Relaxed structures: Cs3BiSbBr9

A uniaxial stress strained Cs3BiSbBr9 along [1-100]. Positive strain is tensile. The atoms and the rest of the lattice relaxed, so that the only stress is the imposed one.

Cs3BiSbBr9 (P3m1), -2.4% uniaxial strain along [1-100], relaxed in PBE (VASP):
{"group": "Cm", "cell": {"a": 13.837, "b": 8.249, "c": 10.078, "beta": 90.0}, "sites": [["Bi", "2a", 0.165, 0.5, 0.1831], ["Br", "2a", 0.1649, 0, 0.67], ["Br", "2a", 0.3329, 0.5, 0.997], ["Br", "2a", 0.4972, 0, 0.3337], ["Br", "4b", 0.0825, 0.2506, 0.9987], ["Br", "4b", 0.2487, 0.2557, 0.3343], ["Br", "4b", 0.4217, 0.2653, 0.6661], ["Cs", "2a", 0.001, 0, 0.3307], ["Cs", "2a", 0.166, 0.5, 0.6617], ["Cs", "2a", 0.3321, 0, 0.0132], ["Sb", "2a", 0.0019, 0, 0.8123]]}

Cs3BiSbBr9 (P3m1), -1.2% uniaxial strain along [1-100], relaxed in PBE (VASP):
{"group": "Cm", "cell": {"a": 14.007, "b": 8.213, "c": 10.051, "beta": 90.04}, "sites": [["Bi", "2a", 0.166, 0.5, 0.1828], ["Br", "2a", 0.0002, 0.5, 0.3341], ["Br", "2a", 0.1609, 0, 0.668], ["Br", "2a", 0.3333, 0.5, 0.998], ["Br", "4b", 0.0832, 0.2505, 0.9982], ["Br", "4b", 0.249, 0.2546, 0.3342], ["Br", "4b", 0.4209, 0.264, 0.6668], ["Cs", "2a", 0.0006, 0, 0.3303], ["Cs", "2a", 0.1662, 0.5, 0.6621], ["Cs", "2a", 0.3329, 0, 0.0138], ["Sb", "2a", 0.0007, 0, 0.8124]]}

Cs3BiSbBr9 (P3m1), +1.2% uniaxial strain along [1-100], relaxed in PBE (VASP):
{"group": "Cm", "cell": {"a": 14.348, "b": 8.16, "c": 9.988, "beta": 90.05}, "sites": [["Bi", "2a", 0.3327, 0, 0.182], ["Br", "2a", 0.167, 0, 0.9983], ["Br", "2a", 0.345, 0.5, 0.6658], ["Br", "2a", 0.4951, 0, 0.3346], ["Br", "4b", 0.0788, 0.2377, 0.6671], ["Br", "4b", 0.2516, 0.2468, 0.3343], ["Br", "4b", 0.4163, 0.2497, 0.998], ["Cs", "2a", 0.0004, 0, 0.3295], ["Cs", "2a", 0.1659, 0.5, 0.0157], ["Cs", "2a", 0.333, 0, 0.6626], ["Sb", "2a", 0.0007, 0, 0.8127]]}

Cs3BiSbBr9 (P3m1), +2.4% uniaxial strain along [1-100], relaxed in PBE (VASP):
{"group": "Cm", "cell": {"a": 14.518, "b": 8.135, "c": 9.955, "beta": 90.06}, "sites": [["Bi", "2a", 0.3319, 0, 0.1817], ["Br", "2a", 0.1668, 0, 0.9991], ["Br", "2a", 0.3487, 0.5, 0.6634], ["Br", "2a", 0.4924, 0, 0.3353], ["Br", "4b", 0.0794, 0.2385, 0.6677], ["Br", "4b", 0.2516, 0.2475, 0.3344], ["Br", "4b", 0.4157, 0.2498, 0.9974], ["Cs", "2a", 0.0007, 0, 0.329], ["Cs", "2a", 0.1649, 0.5, 0.0168], ["Cs", "2a", 0.3328, 0, 0.6629], ["Sb", "2a", 0.0016, 0, 0.8127]]}

Cs3BiSbBr9 (P3m1), +2.4% uniaxial strain along [1-100], other dimensions held, relaxed in PBE (VASP):
{"group": "Cm", "cell": {"a": 14.518, "b": 8.185, "c": 10.019, "beta": 90.0}, "sites": [["Bi", "2a", 0.3321, 0, 0.1805], ["Br", "2a", 0.1669, 0, 0.999], ["Br", "2a", 0.3486, 0.5, 0.6652], ["Br", "2a", 0.4923, 0, 0.3337], ["Br", "4b", 0.0791, 0.2368, 0.669], ["Br", "4b", 0.2519, 0.2459, 0.3329], ["Br", "4b", 0.4158, 0.2496, 0.9975], ["Cs", "2a", 0.0003, 0, 0.3286], ["Cs", "2a", 0.1652, 0.5, 0.0182], ["Cs", "2a", 0.333, 0, 0.6626], ["Sb", "2a", 0.0014, 0, 0.8136]]}
